Relaxed structures: TaNb3P4

In TaNb3P4 at 3 GPa, every P atom was replaced by C or As. Each began in the structure of TaNb3P4, and the atoms and the lattice relaxed at 3 GPa within its symmetry.

TaNb3P4 (P21/m), at 3 GPa, relaxed in r2SCAN+rVV10 (VASP):
{"group": "P2_1/m", "cell": {"a": 7.35, "b": 4.903, "c": 7.956, "beta": 115.47}, "sites": [["Nb", "2e", 0.1022, 0.25, 0.8622], ["Nb", "2e", 0.1395, 0.75, 0.6064], ["Nb", "2e", 0.4173, 0.75, 0.0872], ["P", "2e", 0.0639, 0.75, 0.8979], ["P", "2e", 0.2352, 0.25, 0.6327], ["P", "2e", 0.3392, 0.75, 0.3969], ["P", "2e", 0.462, 0.25, 0.1567], ["Ta", "2e", 0.2624, 0.25, 0.3401]]}

TaNb3C4 (P21/m), at 3 GPa, relaxed in r2SCAN+rVV10 (VASP):
{"group": "P2_1/m", "cell": {"a": 6.326, "b": 4.487, "c": 7.072, "beta": 116.55}, "sites": [["C", "2e", 0.0612, 0.75, 0.3773], ["C", "2e", 0.1862, 0.25, 0.1279], ["C", "2e", 0.3087, 0.75, 0.8726], ["C", "2e", 0.4336, 0.25, 0.6225], ["Nb", "2e", 0.188, 0.75, 0.125], ["Nb", "2e", 0.3147, 0.25, 0.8783], ["Nb", "2e", 0.4388, 0.75, 0.6267], ["Ta", "2e", 0.0621, 0.25, 0.3739]]}

TaNb3As4 (P21/m), at 3 GPa, relaxed in PBEsol (VASP):
{"group": "P2_1/m", "cell": {"a": 7.821, "b": 4.915, "c": 7.953, "beta": 114.71}, "sites": [["As", "2e", 0.0706, 0.75, 0.9139], ["As", "2e", 0.2483, 0.25, 0.6306], ["As", "2e", 0.367, 0.75, 0.4148], ["As", "2e", 0.4926, 0.25, 0.1818], ["Nb", "2e", 0.1231, 0.75, 0.5927], ["Nb", "2e", 0.1405, 0.25, 0.881], ["Nb", "2e", 0.4165, 0.75, 0.0882], ["Ta", "2e", 0.2542, 0.25, 0.3192]]}
